Crystal record: IrSiS (P21/c)

IrSiS was built from IrSiTe (P21/c) by replacing Te by S.

Method
We optimised the atoms and lattice with plane-wave r2SCAN in our DFT code, keeping the symmetry. We then ran the hybrid HSE06 (VASP) on the result. For comparison we relaxed it with PBEsol (our DFT code).

Computing times, on virtual CPUs of a shared AMD EPYC server
Method | k-points | One run
r2SCAN (our DFT code) | 4×4×4 | 52 s on 1 CPU
PBEsol (our DFT code) | 4×4×4 | 26 s on 1 CPU
r2SCAN+rVV10 (our DFT code) | 4×4×4 | 37 s on 1 CPU
B1WC (VASP) | 2×2×2 | not given
HSE06 (VASP) | 2×2×2 | not given
One run is the wall time to compute the 12-atom cell from scratch, at fixed geometry with those k-points, plus any analysis of its bands, orbitals and charges, which differs between methods.

Spin-orbit coupling is left out of the properties listed below, though the crystal holds Ir. The formation energy's elemental references include the S8 molecule. For the thermal conductivity, force constants were fitted to randomly displaced supercells, with k-meshes of their own, for the phonons' Boltzmann equation with three-phonon, four-phonon and isotope scattering. The crystal is perfect, ordered and at its 0 K volume, and conduction and scattering by electrons are left out. With r2SCAN or PBEsol, half of about 90 measured crystals came within a fifth and nine in ten within a factor of 2, not counting the softest and most anharmonic, for which no value is given. A learned potential lacks long-range dipole forces, and is typically 10 to 25% from DFT.

Properties
Band gap (eV): r2SCAN gives 1.29, HSE06 gives 1.85, PBEsol gives 1.07
Formation energy (eV/atom): r2SCAN gives −0.731, PBEsol gives −0.704
Volume per atom (Å³): r2SCAN gives 15.94, PBEsol gives 15.62
Mean lattice thermal conductivity at 300 K (W/(m K)): r2SCAN gives 30.2, PBEsol gives 33.3

In r2SCAN the gap is indirect. GAM in the program VASP disagrees on the formation energy, giving −0.330 eV/atom.

Stability
At 0 K, r2SCAN finds no imaginary vibration at the zone centre.

Structure
{"space_group": "P21/c (No. 14)", "abc_angstrom": [5.861, 5.897, 5.954], "angles": [90, 111.61, 90], "sites": [["Si", "4e", 0.1606, 0.6304, 0.3164], ["S", "4e", 0.3392, 0.3874, 0.1355], ["Ir", "4e", 0.2283, 0.995, 0.2079]]}